Relaxed structures: Ca4Al6O13

In Ca4Al6O13, one O atom in 26 (3-fold site) was replaced by P, S or Se. All runs used one cell of 46 atoms, in which the atoms and the lattice relaxed.

Ca4Al6O13 (I-43m), relaxed in r2SCAN+rVV10:
{"group": "I-43m", "cell": {"a": 8.775}, "sites": [["Al", "12d", 0, 0.25, 0.5], ["Ca", "8c", 0.1535, 0.1535, 0.1535], ["O", "2a", 0, 0, 0], ["O", "24g", 0.0905, 0.3604, 0.6396]]}

Ca4Al6O13 (I-43m), relaxed in HSE12s:
{"group": "I-43m", "cell": {"a": 8.762}, "sites": [["Al", "12d", 0, 0.25, 0.5], ["Ca", "8c", 0.1541, 0.1541, 0.1541], ["O", "2a", 0, 0, 0], ["O", "24g", 0.0891, 0.3602, 0.6398]]}

P substituting for O (3-fold site) in Ca4Al6O13 (I-43m), 1 in 26, spin-polarized, relaxed in HSE06:
46
Lattice="-0.014 8.7965 -0.0782 8.9445 -0.0134 -0.0134 0.014 0.0782 -8.7965" pbc="T T T"
O 0.28 0.089 -8.785
Al 2.179 4.46 -8.809
Al 4.421 6.639 -8.83
O 3.241 3.267 -8.062
O 5.783 5.8 -8.122
P 5.752 0.926 -7.949
O 7.637 3.739 -7.686
O 1.242 5.176 -7.513
Ca 1.428 7.415 -7.535
O 3.658 7.422 -7.452
Ca 8.313 1.542 -7.333
Al 8.854 4.463 -6.65
Al 4.455 8.622 -6.461
Ca 5.82 5.667 -5.856
O 0.605 3.056 -5.819
Ca 2.967 3.077 -5.797
O 3.241 0.813 -5.608
O 8.103 5.645 -5.612
O 5.579 7.837 -5.367
O 1.164 7.657 -5.278
O 7.637 1.189 -5.135
O 4.409 4.366 -4.509
Al 2.179 0.066 -4.414
Al 8.854 2.225 -4.412
Al 0.017 6.636 -4.402
Al 6.723 8.727 -4.371
O 1.242 1.361 -3.698
O 7.8 7.613 -3.54
O 0.897 5.583 -3.292
Ca 5.82 3.019 -3.208
O 8.103 3.263 -3.229
O 3.098 8.097 -3.227
O 5.783 0.753 -3.075
Ca 3.154 5.815 -3.059
Al 4.421 0.045 -2.235
Al 0.017 4.473 -2.238
Ca 1.428 1.34 -1.46
O 3.658 1.423 -1.453
O 7.8 5.335 -1.262
O 5.059 7.531 -1.344
Ca 7.425 7.617 -1.258
O 1.164 3.596 -1.218
O 5.579 3.507 -1.038
O 3.098 5.648 -0.778
Al 4.455 2.414 -0.252
Al 6.723 4.504 -0.148

P substituting for O (3-fold site) in Ca4Al6O13 (I-43m), 1 in 26, spin-polarized, relaxed in PBEsol:
46
Lattice="-0.0157 8.7702 -0.0793 8.9248 -0.0151 -0.0151 0.0157 0.0793 -8.7702" pbc="T T T"
O 0.274 0.087 -8.763
Al 2.182 4.438 -8.776
Al 4.409 6.62 -8.797
O 5.774 5.785 -8.075
P 5.77 0.853 -7.997
O 3.256 3.259 -8.003
O 7.613 3.7 -7.668
O 1.242 5.174 -7.485
Ca 1.41 7.395 -7.526
O 3.622 7.397 -7.422
Ca 8.296 1.531 -7.319
Al 8.828 4.447 -6.631
Al 4.457 8.606 -6.456
O 0.616 3.04 -5.81
Ca 2.953 3.086 -5.764
Ca 5.794 5.642 -5.831
O 3.256 0.846 -5.591
O 8.059 5.627 -5.589
O 1.153 7.648 -5.293
O 5.559 7.795 -5.343
O 7.613 1.182 -5.15
O 4.394 4.359 -4.491
Al 2.182 0.073 -4.412
Al 8.828 2.219 -4.402
Al 0.021 6.621 -4.388
Al 6.71 8.699 -4.357
O 1.242 1.365 -3.675
O 7.798 7.601 -3.502
O 0.923 5.555 -3.295
Ca 5.794 3.018 -3.208
O 8.059 3.26 -3.223
O 3.089 8.053 -3.223
O 5.774 0.775 -3.064
Ca 3.16 5.791 -3.058
Al 4.409 0.052 -2.229
Al 0.021 4.461 -2.229
Ca 1.41 1.323 -1.455
O 3.622 1.428 -1.453
O 5.066 7.511 -1.339
O 1.153 3.557 -1.201
O 7.798 5.347 -1.249
Ca 7.417 7.61 -1.239
O 5.559 3.506 -1.055
O 3.089 5.627 -0.796
Al 4.457 2.393 -0.243
Al 6.71 4.493 -0.151

P substituting for O (3-fold site) in Ca4Al6O13 (I-43m), 1 in 26, spin-polarized, relaxed in r2SCAN:
46
Lattice="-0.0152 8.7858 -0.0784 8.9345 -0.0146 -0.0146 0.0152 0.0784 -8.7858" pbc="T T T"
O 0.282 0.081 -8.783
Al 2.175 4.442 -8.791
Al 4.411 6.628 -8.819
O 5.788 5.808 -8.118
P 5.761 0.906 -7.958
O 3.248 3.261 -8.039
O 7.618 3.73 -7.679
O 1.243 5.159 -7.492
Ca 1.427 7.394 -7.542
O 3.656 7.411 -7.436
Ca 8.315 1.536 -7.328
Al 8.834 4.456 -6.64
Al 4.46 8.617 -6.454
Ca 5.805 5.655 -5.854
O 0.593 3.051 -5.813
Ca 2.947 3.087 -5.777
O 3.248 0.825 -5.603
O 8.085 5.641 -5.602
O 1.159 7.655 -5.289
O 5.566 7.822 -5.347
O 7.618 1.186 -5.134
O 4.401 4.365 -4.499
Al 2.175 0.074 -4.423
Al 8.834 2.224 -4.408
Al 0.025 6.628 -4.397
Al 6.72 8.709 -4.359
O 1.243 1.372 -3.706
O 7.808 7.605 -3.526
O 0.914 5.566 -3.298
Ca 5.805 3.01 -3.21
O 8.085 3.262 -3.224
O 3.078 8.097 -3.223
O 5.788 0.746 -3.056
Ca 3.171 5.816 -3.048
Al 4.411 0.045 -2.236
Al 0.025 4.467 -2.236
Ca 1.427 1.322 -1.47
O 3.656 1.428 -1.453
O 5.037 7.503 -1.361
O 7.808 5.339 -1.259
O 1.159 3.576 -1.209
Ca 7.406 7.616 -1.248
O 5.566 3.517 -1.042
O 3.078 5.642 -0.768
Al 4.46 2.41 -0.247
Al 6.72 4.506 -0.155

P substituting for O (3-fold site) in Ca4Al6O13 (I-43m), 1 in 26, spin-polarized, relaxed in r2SCAN+rVV10:
46
Lattice="-0.0169 8.7573 -0.0783 8.9093 -0.0163 -0.0163 0.0169 0.0783 -8.7573" pbc="T T T"
Al 2.167 4.415 -8.755
Al 4.395 6.604 -8.79
O 5.783 5.802 -8.095
P 5.76 0.885 -7.95
O 3.251 3.25 -7.997
O 7.586 3.71 -7.654
O 1.241 5.134 -7.456
Ca 1.422 7.359 -7.536
O 3.646 7.384 -7.405
Ca 8.307 1.526 -7.31
Al 8.798 4.439 -6.617
Al 4.454 8.593 -6.432
O 0.585 3.037 -5.799
Ca 5.781 5.63 -5.839
Ca 2.924 3.092 -5.744
O 3.251 0.838 -5.585
O 8.052 5.622 -5.581
O 1.15 7.638 -5.29
O 5.544 7.789 -5.316
O 7.586 1.181 -5.126
O 4.386 4.355 -4.48
Al 2.167 0.081 -4.42
Al 8.798 2.218 -4.396
Al 0.034 6.606 -4.384
Al 6.705 8.674 -4.339
O 1.241 1.38 -3.702
O 7.802 7.584 -3.505
O 0.93 5.537 -3.299
Ca 5.781 2.997 -3.206
O 8.052 3.255 -3.214
O 3.052 8.078 -3.211
O 5.783 0.741 -3.033
Ca 3.183 5.805 -3.031
Al 4.395 0.045 -2.232
Al 0.034 4.451 -2.23
Ca 1.422 1.299 -1.476
O 3.646 1.43 -1.451
O 5.01 7.457 -1.378
O 7.802 5.331 -1.252
O 1.15 3.545 -1.197
Ca 7.377 7.597 -1.239
O 5.544 3.52 -1.047
O 3.052 5.625 -0.758
Al 4.454 2.403 -0.243
Al 6.705 4.497 -0.161
O 0.249 8.752 -0.083

P substituting for O (3-fold site) in Ca4Al6O13 (I-43m), 1 in 26, spin-polarized, relaxed in HSE12s:
46
Lattice="-0.0131 8.7617 -0.077 8.9086 -0.0124 -0.0124 0.0131 0.077 -8.7617" pbc="T T T"
O 0.28 0.087 -8.751
Al 2.167 4.443 -8.775
Al 4.402 6.611 -8.794
O 5.761 5.778 -8.095
O 3.223 3.254 -8.036
P 5.727 0.933 -7.905
O 7.607 3.73 -7.654
O 1.236 5.151 -7.483
Ca 1.425 7.383 -7.503
O 3.65 7.387 -7.417
Ca 8.285 1.538 -7.3
Al 8.818 4.446 -6.622
Al 4.436 8.584 -6.429
O 0.597 3.044 -5.794
Ca 2.955 3.061 -5.777
Ca 5.796 5.644 -5.835
O 3.223 0.802 -5.585
O 8.074 5.624 -5.589
O 1.16 7.624 -5.252
O 5.557 7.808 -5.342
O 7.607 1.184 -5.108
O 4.391 4.348 -4.491
Al 2.167 0.064 -4.395
Al 8.818 2.217 -4.392
Al 0.017 6.608 -4.384
Al 6.698 8.691 -4.351
O 1.236 1.356 -3.688
O 7.77 7.581 -3.527
O 0.891 5.559 -3.279
Ca 5.796 3.004 -3.194
O 8.074 3.25 -3.215
O 3.084 8.07 -3.211
O 5.761 0.744 -3.061
Ca 3.142 5.793 -3.046
Al 4.402 0.045 -2.227
Al 0.017 4.455 -2.231
Ca 1.425 1.336 -1.456
O 3.65 1.422 -1.452
O 7.77 5.311 -1.258
O 5.032 7.503 -1.336
Ca 7.394 7.587 -1.252
O 1.16 3.586 -1.214
O 5.557 3.497 -1.03
O 3.084 5.627 -0.769
Al 4.436 2.409 -0.255
Al 6.698 4.487 -0.148

S substituting for O (3-fold site) in Ca4Al6O13 (I-43m), 1 in 26, relaxed in HSE06:
46
Lattice="-0.0401 8.8171 -0.1118 8.9354 -0.0399 -0.0399 0.0401 0.1118 -8.8171" pbc="T T T"
O 0.207 0.139 -8.79
O 3.099 3.283 -8.203
O 5.754 5.747 -8.173
O 7.778 3.748 -7.846
O 3.715 7.626 -7.672
O 1.267 5.32 -7.596
Ca 1.465 7.573 -7.524
Ca 8.171 1.559 -7.37
S 5.506 1.7 -7.229
Al 8.932 4.464 -6.744
Al 4.406 8.736 -6.531
Ca 3.091 3.006 -5.923
O 0.673 3.078 -5.85
Ca 5.82 5.674 -5.901
O 8.091 5.59 -5.707
O 3.099 0.726 -5.646
O 5.593 7.894 -5.566
O 1.152 7.621 -5.269
O 7.778 1.083 -5.181
Al 8.932 2.185 -4.465
O 4.395 4.387 -4.542
Al 8.898 6.582 -4.502
Al 6.701 8.74 -4.488
Al 2.123 8.835 -4.465
O 7.694 7.546 -3.665
O 1.267 1.333 -3.609
Ca 5.82 3.028 -3.255
O 8.091 3.222 -3.339
O 0.823 5.624 -3.305
O 3.142 8.059 -3.267
O 5.754 0.756 -3.181
Ca 3.079 5.775 -3.154
Al 8.898 4.427 -2.347
Al 4.444 8.807 -2.347
Ca 1.465 1.405 -1.356
O 7.694 5.264 -1.383
Ca 7.502 7.512 -1.417
O 5.202 7.561 -1.368
O 3.715 1.257 -1.303
O 1.152 3.66 -1.308
O 5.593 3.363 -1.035
O 3.142 5.662 -0.87
Al 4.406 2.398 -0.193
Al 6.701 4.441 -0.189
Al 2.123 4.464 -0.094
Al 4.444 6.582 -0.122

S substituting for O (3-fold site) in Ca4Al6O13 (I-43m), 1 in 26, relaxed in PBEsol:
46
Lattice="-0.0454 8.795 -0.1136 8.9218 -0.0453 -0.0453 0.0454 0.1136 -8.795" pbc="T T T"
O 0.213 0.14 -8.768
O 3.089 3.271 -8.163
O 5.742 5.721 -8.135
O 7.783 3.711 -7.847
O 3.696 7.626 -7.675
O 1.266 5.336 -7.579
Ca 1.464 7.572 -7.514
Ca 8.177 1.547 -7.361
S 5.521 1.733 -7.175
Al 8.921 4.45 -6.734
Al 4.4 8.729 -6.522
Ca 3.086 3.005 -5.904
Ca 5.797 5.647 -5.883
O 0.694 3.069 -5.84
O 8.049 5.562 -5.695
O 3.089 0.746 -5.637
O 5.575 7.852 -5.558
O 1.139 7.605 -5.282
O 7.783 1.061 -5.198
Al 8.921 2.174 -4.458
O 4.381 4.373 -4.535
Al 8.879 6.559 -4.5
Al 6.689 8.713 -4.486
Al 2.113 8.812 -4.455
O 1.266 1.33 -3.572
O 7.684 7.526 -3.64
Ca 5.797 3.025 -3.262
O 8.049 3.213 -3.346
O 0.841 5.601 -3.308
O 3.139 8.013 -3.268
O 5.742 0.774 -3.188
Ca 3.079 5.749 -3.16
Al 8.879 4.409 -2.35
Al 4.439 8.778 -2.347
O 7.684 5.269 -1.382
O 5.225 7.538 -1.371
Ca 7.502 7.498 -1.41
O 3.696 1.233 -1.283
Ca 1.464 1.395 -1.336
O 1.139 3.627 -1.303
O 5.575 3.351 -1.056
O 3.139 5.641 -0.896
Al 4.4 2.386 -0.18
Al 6.689 4.423 -0.196
Al 2.113 4.454 -0.097
Al 4.439 6.561 -0.131

S substituting for O (3-fold site) in Ca4Al6O13 (I-43m), 1 in 26, relaxed in r2SCAN:
46
Lattice="-0.0442 8.8088 -0.114 8.9339 -0.0441 -0.0441 0.0442 0.114 -8.8088" pbc="T T T"
O 0.215 0.139 -8.784
O 3.094 3.271 -8.196
O 5.759 5.745 -8.169
O 7.786 3.742 -7.853
O 3.72 7.624 -7.674
O 1.275 5.317 -7.581
Ca 1.471 7.572 -7.521
Ca 8.184 1.556 -7.367
S 5.517 1.707 -7.216
Al 8.93 4.459 -6.742
Al 4.406 8.734 -6.529
Ca 3.076 3.008 -5.914
Ca 5.813 5.664 -5.899
O 0.672 3.076 -5.847
O 3.094 0.727 -5.651
O 8.082 5.579 -5.706
O 5.584 7.883 -5.559
O 1.143 7.618 -5.27
O 7.786 1.069 -5.181
Al 8.93 2.18 -4.464
O 4.387 4.382 -4.541
Al 8.894 6.57 -4.503
Al 6.701 8.725 -4.485
Al 2.117 8.83 -4.467
O 7.692 7.532 -3.66
O 1.275 1.342 -3.605
Ca 5.813 3.024 -3.259
O 8.082 3.217 -3.343
O 0.829 5.614 -3.309
O 3.136 8.053 -3.271
O 5.759 0.754 -3.178
Ca 3.084 5.77 -3.153
Al 8.894 4.419 -2.352
Al 4.442 8.794 -2.352
Ca 1.471 1.402 -1.351
O 7.692 5.263 -1.391
O 5.197 7.54 -1.383
Ca 7.496 7.509 -1.414
O 3.72 1.249 -1.299
O 1.143 3.652 -1.304
O 5.584 3.364 -1.04
O 3.136 5.652 -0.87
Al 4.406 2.394 -0.189
Al 6.701 4.437 -0.198
Al 2.117 4.456 -0.093
Al 4.442 6.571 -0.128

S substituting for O (3-fold site) in Ca4Al6O13 (I-43m), 1 in 26, relaxed in r2SCAN+rVV10:
46
Lattice="-0.0491 8.7829 -0.1151 8.9154 -0.049 -0.049 0.0491 0.1151 -8.7829" pbc="T T T"
O 0.223 0.137 -8.761
O 3.082 3.253 -8.17
O 5.752 5.726 -8.144
O 7.78 3.722 -7.846
O 3.715 7.61 -7.664
O 1.279 5.308 -7.553
Ca 1.473 7.557 -7.504
Ca 8.18 1.545 -7.353
S 5.517 1.721 -7.177
Al 8.912 4.443 -6.729
Al 4.397 8.714 -6.514
Ca 3.061 3.004 -5.894
Ca 5.794 5.64 -5.882
O 0.674 3.067 -5.831
O 8.055 5.555 -5.694
O 3.082 0.728 -5.645
O 5.565 7.853 -5.542
O 1.133 7.598 -5.264
O 7.78 1.052 -5.176
Al 8.912 2.169 -4.455
O 4.372 4.369 -4.529
Al 8.873 6.545 -4.497
Al 6.687 8.693 -4.476
Al 2.107 8.806 -4.458
O 1.279 1.345 -3.59
O 7.675 7.503 -3.648
Ca 5.794 3.016 -3.258
O 8.055 3.204 -3.343
O 0.833 5.592 -3.306
O 3.125 8.026 -3.267
O 5.752 0.754 -3.172
Ca 3.081 5.751 -3.147
Al 8.873 4.401 -2.353
Al 4.432 8.764 -2.351
O 7.675 5.25 -1.395
O 5.189 7.506 -1.392
Ca 7.479 7.488 -1.41
O 3.715 1.234 -1.288
Ca 1.473 1.394 -1.341
O 1.133 3.634 -1.3
O 5.565 3.356 -1.045
O 3.125 5.631 -0.872
Al 4.397 2.384 -0.184
Al 6.687 4.422 -0.205
Al 2.107 4.44 -0.092
Al 4.432 6.547 -0.134

S substituting for O (3-fold site) in Ca4Al6O13 (I-43m), 1 in 26, relaxed in HSE12s:
46
Lattice="-0.0412 8.7806 -0.112 8.9004 -0.041 -0.041 0.0412 0.112 -8.7806" pbc="T T T"
O 0.209 0.138 -8.754
O 3.084 3.266 -8.176
O 5.734 5.726 -8.146
O 7.748 3.737 -7.815
O 1.265 5.292 -7.562
O 3.707 7.591 -7.639
Ca 1.462 7.541 -7.492
Ca 8.143 1.553 -7.34
S 5.484 1.695 -7.197
Al 8.897 4.445 -6.717
Al 4.388 8.698 -6.503
Ca 3.073 2.994 -5.899
Ca 5.798 5.65 -5.879
O 0.665 3.065 -5.827
O 8.063 5.567 -5.686
O 3.084 0.717 -5.627
O 5.569 7.864 -5.542
O 7.748 1.077 -5.155
O 1.146 7.59 -5.243
O 4.376 4.369 -4.523
Al 8.862 6.554 -4.485
Al 6.675 8.702 -4.47
Al 8.897 2.175 -4.448
Al 2.113 8.799 -4.448
O 7.663 7.513 -3.655
O 1.265 1.33 -3.601
O 8.063 3.207 -3.326
O 0.816 5.602 -3.291
O 3.128 8.032 -3.255
O 5.734 0.747 -3.167
Ca 5.798 3.014 -3.243
Ca 3.067 5.753 -3.139
Al 8.862 4.408 -2.339
Al 4.426 8.77 -2.339
Ca 1.462 1.401 -1.352
O 7.663 5.238 -1.38
O 5.174 7.527 -1.366
Ca 7.469 7.481 -1.412
O 3.707 1.253 -1.301
O 1.146 3.65 -1.303
O 5.569 3.351 -1.028
O 3.128 5.638 -0.861
Al 4.388 2.39 -0.195
Al 6.675 4.423 -0.191
Al 2.113 4.445 -0.094
Al 4.426 6.553 -0.123

Se substituting for O (3-fold site) in Ca4Al6O13 (I-43m), 1 in 26, relaxed in HSE06:
46
Lattice="-0.0567 8.8106 -0.1269 8.9821 -0.0565 -0.0565 0.0567 0.1269 -8.8106" pbc="T T T"
O 0.261 0.15 -8.788
O 3.081 3.271 -8.233
O 5.801 5.744 -8.193
O 7.866 3.741 -7.91
O 3.754 7.616 -7.681
O 1.287 5.33 -7.588
Ca 1.501 7.585 -7.522
Ca 8.318 1.555 -7.383
Se 5.592 1.823 -7.114
Al 8.98 4.461 -6.772
Al 4.407 8.711 -6.507
Ca 3.072 3.015 -5.922
O 0.665 3.085 -5.852
Ca 5.836 5.646 -5.916
O 3.081 0.705 -5.666
O 8.116 5.57 -5.736
O 5.599 7.862 -5.557
O 1.14 7.61 -5.271
O 7.866 1.028 -5.196
Al 8.98 2.165 -4.476
O 4.383 4.391 -4.546
Al 8.927 6.559 -4.528
Al 6.737 8.713 -4.509
Al 2.109 8.827 -4.472
O 7.724 7.518 -3.683
O 1.287 1.349 -3.608
O 8.116 3.201 -3.367
Ca 5.836 3.021 -3.292
O 0.813 5.615 -3.322
O 3.151 8.059 -3.288
O 5.801 0.745 -3.194
Ca 3.072 5.771 -3.166
Al 8.927 4.409 -2.379
Al 4.468 8.795 -2.375
Ca 1.501 1.415 -1.353
O 7.724 5.255 -1.42
O 5.219 7.549 -1.389
Ca 7.53 7.498 -1.439
O 3.754 1.256 -1.322
O 1.14 3.667 -1.327
O 5.599 3.381 -1.076
O 3.151 5.649 -0.878
Al 4.407 2.431 -0.227
Al 6.737 4.428 -0.224
Al 2.109 4.465 -0.11
Al 4.468 6.562 -0.143

Se substituting for O (3-fold site) in Ca4Al6O13 (I-43m), 1 in 26, relaxed in PBEsol:
46
Lattice="-0.0642 8.7845 -0.1279 8.9704 -0.0641 -0.0641 0.0642 0.1279 -8.7845" pbc="T T T"
O 0.27 0.15 -8.762
O 3.068 3.251 -8.189
O 5.791 5.711 -8.151
O 7.877 3.698 -7.913
O 3.74 7.617 -7.687
O 1.289 5.344 -7.566
Ca 1.504 7.583 -7.508
Ca 8.324 1.54 -7.373
Se 5.61 1.868 -7.044
Al 8.971 4.444 -6.762
Al 4.403 8.704 -6.498
Ca 3.063 3.012 -5.9
Ca 5.813 5.614 -5.896
O 0.684 3.075 -5.838
O 3.068 0.723 -5.662
O 8.074 5.537 -5.725
O 5.582 7.817 -5.55
O 1.127 7.589 -5.282
O 7.877 1 -5.215
Al 8.971 2.151 -4.469
O 4.368 4.374 -4.538
Al 8.907 6.53 -4.526
Al 6.725 8.681 -4.508
Al 2.098 8.801 -4.462
O 7.713 7.491 -3.659
O 1.289 1.347 -3.569
O 8.074 3.187 -3.375
Ca 5.813 3.016 -3.299
O 0.828 5.589 -3.323
O 3.148 8.009 -3.29
O 5.791 0.762 -3.202
Ca 3.069 5.741 -3.171
Al 8.907 4.386 -2.383
Al 4.463 8.76 -2.375
O 7.713 5.254 -1.421
O 5.244 7.516 -1.396
Ca 7.533 7.478 -1.434
O 3.74 1.225 -1.295
Ca 1.504 1.404 -1.33
O 1.127 3.631 -1.323
O 5.582 3.362 -1.096
O 3.148 5.623 -0.903
Al 4.403 2.414 -0.208
Al 6.725 4.405 -0.231
Al 4.463 6.537 -0.153
Al 2.098 4.451 -0.112

Se substituting for O (3-fold site) in Ca4Al6O13 (I-43m), 1 in 26, relaxed in r2SCAN:
46
Lattice="-0.0627 8.8002 -0.1304 8.9811 -0.0625 -0.0625 0.0627 0.1304 -8.8002" pbc="T T T"
O 0.271 0.15 -8.781
O 3.073 3.257 -8.226
O 5.809 5.739 -8.187
O 7.879 3.732 -7.923
O 3.762 7.618 -7.688
O 1.297 5.329 -7.572
Ca 1.509 7.586 -7.517
Ca 8.326 1.549 -7.382
Se 5.6 1.842 -7.089
Al 8.98 4.454 -6.773
Al 4.407 8.71 -6.506
Ca 3.056 3.017 -5.914
Ca 5.828 5.634 -5.913
O 0.663 3.084 -5.846
O 3.073 0.705 -5.674
O 8.106 5.556 -5.739
O 5.59 7.85 -5.553
O 1.13 7.605 -5.272
O 7.879 1.008 -5.198
Al 8.98 2.157 -4.477
O 4.373 4.386 -4.545
Al 8.922 6.543 -4.532
Al 6.737 8.695 -4.509
Al 2.102 8.821 -4.475
O 7.72 7.498 -3.681
O 1.297 1.359 -3.602
O 8.106 3.192 -3.375
Ca 5.828 3.018 -3.296
O 0.816 5.604 -3.327
O 3.146 8.051 -3.295
O 5.809 0.743 -3.191
Ca 3.074 5.765 -3.166
Al 8.922 4.398 -2.388
Al 4.466 8.779 -2.382
O 7.72 5.249 -1.433
O 5.217 7.524 -1.406
Ca 7.525 7.49 -1.44
O 3.762 1.243 -1.313
Ca 1.509 1.413 -1.344
O 1.13 3.659 -1.326
O 5.59 3.378 -1.08
O 3.146 5.636 -0.879
Al 4.407 2.424 -0.221
Al 6.737 4.422 -0.235
Al 4.466 6.549 -0.151
Al 2.102 4.456 -0.11

Se substituting for O (3-fold site) in Ca4Al6O13 (I-43m), 1 in 26, relaxed in r2SCAN+rVV10:
46
Lattice="-0.0709 8.7715 -0.133 8.9635 -0.071 -0.071 0.0709 0.133 -8.7715" pbc="T T T"
O 0.282 0.148 -8.756
O 3.058 3.231 -8.199
O 5.806 5.718 -8.162
O 7.881 3.706 -7.923
O 3.762 7.61 -7.685
O 1.306 5.318 -7.541
Ca 1.516 7.573 -7.5
Ca 8.318 1.533 -7.371
Se 5.601 1.874 -7.031
Al 8.964 4.433 -6.764
Al 4.398 8.695 -6.494
Ca 3.036 3.014 -5.891
Ca 5.808 5.608 -5.895
O 0.663 3.075 -5.83
O 3.058 0.705 -5.673
O 8.078 5.526 -5.732
O 5.569 7.82 -5.541
O 1.12 7.58 -5.265
O 7.881 0.981 -5.198
Al 8.964 2.141 -4.471
O 4.354 4.374 -4.531
Al 8.899 6.511 -4.531
Al 6.721 8.659 -4.504
Al 2.09 8.794 -4.468
O 7.699 7.461 -3.675
O 1.306 1.364 -3.587
O 8.078 3.172 -3.379
Ca 5.808 3.01 -3.296
O 0.816 5.58 -3.324
O 3.136 8.023 -3.295
O 5.806 0.743 -3.187
Ca 3.067 5.744 -3.16
Al 8.899 4.374 -2.393
Al 4.458 8.744 -2.383
O 7.699 5.229 -1.444
O 5.211 7.482 -1.423
Ca 7.511 7.462 -1.442
O 3.762 1.219 -1.294
Ca 1.516 1.405 -1.332
O 1.12 3.64 -1.324
O 5.569 3.363 -1.084
O 3.136 5.61 -0.881
Al 4.398 2.411 -0.21
Al 6.721 4.401 -0.245
Al 4.458 6.522 -0.161
Al 2.09 4.436 -0.11

Se substituting for O (3-fold site) in Ca4Al6O13 (I-43m), 1 in 26, relaxed in HSE12s:
46
Lattice="-0.0578 8.7738 -0.1269 8.9475 -0.0576 -0.0576 0.0578 0.1269 -8.7738" pbc="T T T"
O 0.264 0.149 -8.752
O 3.066 3.254 -8.206
O 5.782 5.721 -8.165
O 7.837 3.73 -7.879
O 1.285 5.302 -7.554
O 3.746 7.581 -7.648
Ca 1.498 7.553 -7.49
Ca 8.289 1.548 -7.353
Se 5.569 1.818 -7.082
Al 8.945 4.442 -6.745
Al 4.389 8.671 -6.478
Ca 3.053 3.002 -5.898
Ca 5.814 5.621 -5.894
O 0.657 3.073 -5.828
O 8.089 5.547 -5.715
O 3.066 0.695 -5.647
O 5.576 7.832 -5.533
O 7.837 1.022 -5.171
O 1.134 7.578 -5.244
Al 8.945 2.155 -4.459
O 4.364 4.373 -4.528
Al 8.892 6.53 -4.51
Al 6.711 8.675 -4.491
Al 2.099 8.791 -4.455
O 7.693 7.483 -3.672
O 1.285 1.347 -3.599
O 8.089 3.186 -3.354
Ca 5.814 3.007 -3.28
O 0.805 5.593 -3.308
O 3.138 8.032 -3.276
O 5.782 0.736 -3.179
Ca 3.06 5.749 -3.152
Al 8.892 4.39 -2.371
Al 4.45 8.758 -2.367
O 7.693 5.228 -1.417
O 5.191 7.514 -1.387
Ca 7.498 7.467 -1.434
O 3.746 1.252 -1.32
Ca 1.498 1.411 -1.348
O 1.134 3.656 -1.322
O 5.576 3.368 -1.069
O 3.138 5.624 -0.869
Al 4.389 2.422 -0.229
Al 6.711 4.41 -0.226
Al 2.099 4.446 -0.109
Al 4.45 6.533 -0.143
